Relaxed structures: InGa6P5As2

In InGa6P5As2, every P atom was replaced by N or Sb. Each began in the structure of InGa6P5As2, and the atoms and the lattice relaxed within its symmetry.

InGa6P5As2 (R3m), relaxed in PBEsol (VASP):
{"group": "R3m", "cell": {"a": 3.927, "c": 67.703}, "sites": [["As", "3a", 0, 0, 0.1048], ["As", "3a", 0, 0, 0.5394], ["Ga", "3a", 0, 0, 0.0004], ["Ga", "3a", 0, 0, 0.141], ["Ga", "3a", 0, 0, 0.2878], ["Ga", "3a", 0, 0, 0.4256], ["Ga", "3a", 0, 0, 0.5753], ["Ga", "3a", 0, 0, 0.713], ["In", "3a", 0, 0, 0.8562], ["P", "3a", 0, 0, 0.253], ["P", "3a", 0, 0, 0.3908], ["P", "3a", 0, 0, 0.6782], ["P", "3a", 0, 0, 0.8188], ["P", "3a", 0, 0, 0.9656]]}

InGa6N5As2 (R3m), unstable to distortion according to a learned potential, relaxed in PBEsol (VASP):
{"group": "R3m", "cell": {"a": 3.215, "c": 69.032}, "sites": [["As", "3a", 0, 0, 0.097], ["As", "3a", 0, 0, 0.5561], ["Ga", "3a", 0, 0, 0.0006], ["Ga", "3a", 0, 0, 0.138], ["Ga", "3a", 0, 0, 0.2964], ["Ga", "3a", 0, 0, 0.4088], ["Ga", "3a", 0, 0, 0.592], ["Ga", "3a", 0, 0, 0.7048], ["In", "3a", 0, 0, 0.8481], ["N", "3a", 0, 0, 0.2685], ["N", "3a", 0, 0, 0.381], ["N", "3a", 0, 0, 0.6769], ["N", "3a", 0, 0, 0.8089], ["N", "3a", 0, 0, 0.9727]]}

InGa6Sb5As2 (R3m), relaxed in r2SCAN (VASP):
{"group": "R3m", "cell": {"a": 4.294, "c": 73.575}, "sites": [["As", "3a", 0, 0, 0.1069], ["As", "3a", 0, 0, 0.5369], ["Ga", "3a", 0, 0, 0.0003], ["Ga", "3a", 0, 0, 0.1404], ["Ga", "3a", 0, 0, 0.2852], ["Ga", "3a", 0, 0, 0.4305], ["Ga", "3a", 0, 0, 0.5702], ["Ga", "3a", 0, 0, 0.7154], ["In", "3a", 0, 0, 0.8579], ["Sb", "3a", 0, 0, 0.2492], ["Sb", "3a", 0, 0, 0.3943], ["Sb", "3a", 0, 0, 0.6793], ["Sb", "3a", 0, 0, 0.8194], ["Sb", "3a", 0, 0, 0.9642]]}

InGa6Sb5As2 (R3m), relaxed in PBEsol (VASP):
{"group": "R3m", "cell": {"a": 4.28, "c": 73.329}, "sites": [["As", "3a", 0, 0, 0.4632], ["As", "3a", 0, 0, 0.8932], ["Ga", "3a", 0, 0, 0.2846], ["Ga", "3a", 0, 0, 0.4298], ["Ga", "3a", 0, 0, 0.5694], ["Ga", "3a", 0, 0, 0.7148], ["Ga", "3a", 0, 0, 0.8596], ["Ga", "3a", 0, 0, 0.9997], ["In", "3a", 0, 0, 0.1422], ["Sb", "3a", 0, 0, 0.0357], ["Sb", "3a", 0, 0, 0.1806], ["Sb", "3a", 0, 0, 0.3207], ["Sb", "3a", 0, 0, 0.6057], ["Sb", "3a", 0, 0, 0.7508]]}
